Relaxed structures: RuAsP

In RuAsP, one As atom in 8 was replaced by Sn or Sb. All runs used one cell of 24 atoms, in which the atoms and the lattice relaxed.

Sn substituting for As in RuAsP (P2/m), 1 in 8, relaxed in r2SCAN:
24
Lattice="5.3393 5.9266 -0.0114 5.3393 -5.9266 -0.0114 -5.1209 0 -6.0708" pbc="T T T"
Ru 0.221 -2.965 -6.08
Ru -5.106 0 -6.069
Ru 0.221 2.965 -6.08
Ru 0.148 0 -5.99
P 2.003 -4.425 -5.327
P 1.954 -1.48 -5.319
P 1.954 1.48 -5.319
P 2.003 4.425 -5.327
As 4.445 0 -3.95
As 4.58 -2.927 -3.874
As 4.58 2.927 -3.874
As -0.785 0 -3.788
Ru 2.86 -4.382 -3.072
Ru 2.75 -1.479 -3.058
Ru 2.75 1.479 -3.058
Ru 2.86 4.382 -3.072
As 1.011 -2.992 -2.23
As 1.008 0 -2.213
Sn 6.313 0 -2.224
As 1.011 2.992 -2.23
P 3.597 -4.434 -0.789
P 3.568 -1.478 -0.761
P 3.568 1.478 -0.761
P 3.597 4.434 -0.789

Sn substituting for As in RuAsP (P2/m), 1 in 8, relaxed in PBEsol:
24
Lattice="5.3242 5.8551 -0.0241 5.3242 -5.8551 -0.0241 -5.0918 0 -6.024" pbc="T T T"
Ru 0.236 -2.93 -6.047
Ru 0.236 2.93 -6.047
Ru 0.165 0 -5.949
P 2.012 -4.375 -5.292
P 1.967 -1.461 -5.285
P 1.967 1.461 -5.285
P 2.012 4.375 -5.292
As 4.443 0 -3.962
As 4.576 -2.894 -3.877
As 4.576 2.894 -3.877
As -0.772 0 -3.775
Ru 2.854 -4.331 -3.062
Ru 2.854 4.331 -3.062
Ru 2.756 -1.462 -3.044
Ru 2.756 1.462 -3.044
As 1.016 -2.947 -2.205
As 1.015 0 -2.186
Sn 6.289 0 -2.217
As 1.016 2.947 -2.205
P 3.58 -4.383 -0.8
P 3.558 -1.459 -0.775
P 3.558 1.459 -0.775
P 3.58 4.383 -0.8
Ru 0.012 0 -0.002

Sb substituting for As in RuAsP (P2/m), 1 in 8, relaxed in r2SCAN:
24
Lattice="5.3157 5.9329 -0.0053 5.3157 -5.9329 -0.0053 -5.1055 0 -6.0918" pbc="T T T"
Ru 0.217 -2.971 -6.09
Ru 0.217 2.971 -6.09
Ru 0.168 0 -6.025
P 1.981 -4.443 -5.333
P 1.953 -1.49 -5.32
P 1.953 1.49 -5.32
P 1.981 4.443 -5.333
As 4.447 0 -3.97
As 4.554 -2.942 -3.876
As 4.554 2.942 -3.876
As -0.775 0 -3.826
Ru 2.818 -4.409 -3.067
Ru 2.747 -1.483 -3.058
Ru 2.747 1.483 -3.058
Ru 2.818 4.409 -3.067
As 0.998 -2.964 -2.227
As 0.998 0 -2.218
Sb 6.264 0 -2.227
As 0.998 2.964 -2.227
P 3.574 -4.439 -0.783
P 3.554 -1.481 -0.759
P 3.554 1.481 -0.759
P 3.574 4.439 -0.783
Ru 0 0 -0.019

Sb substituting for As in RuAsP (P2/m), 1 in 8, relaxed in PBEsol:
24
Lattice="5.304 5.8619 -0.016 5.304 -5.8619 -0.016 -5.082 0 -6.0428" pbc="T T T"
Ru 0.228 -2.936 -6.053
Ru 0.228 2.936 -6.053
Ru 0.178 0 -5.984
P 1.99 -4.391 -5.293
P 1.963 -1.47 -5.283
P 1.963 1.47 -5.283
P 1.99 4.391 -5.293
As 4.438 0 -3.975
As 4.552 -2.907 -3.872
As 4.552 2.907 -3.872
As -0.766 0 -3.808
Ru 2.816 -4.357 -3.053
Ru 2.816 4.357 -3.053
Ru 2.75 -1.466 -3.042
Ru 2.75 1.466 -3.042
As 1.002 -2.923 -2.2
As 1.005 0 -2.192
Sb 6.247 0 -2.221
As 1.002 2.923 -2.2
P 3.563 -4.386 -0.795
P 3.545 -1.464 -0.772
P 3.545 1.464 -0.772
P 3.563 4.386 -0.795
Ru 0.003 0 -0.019
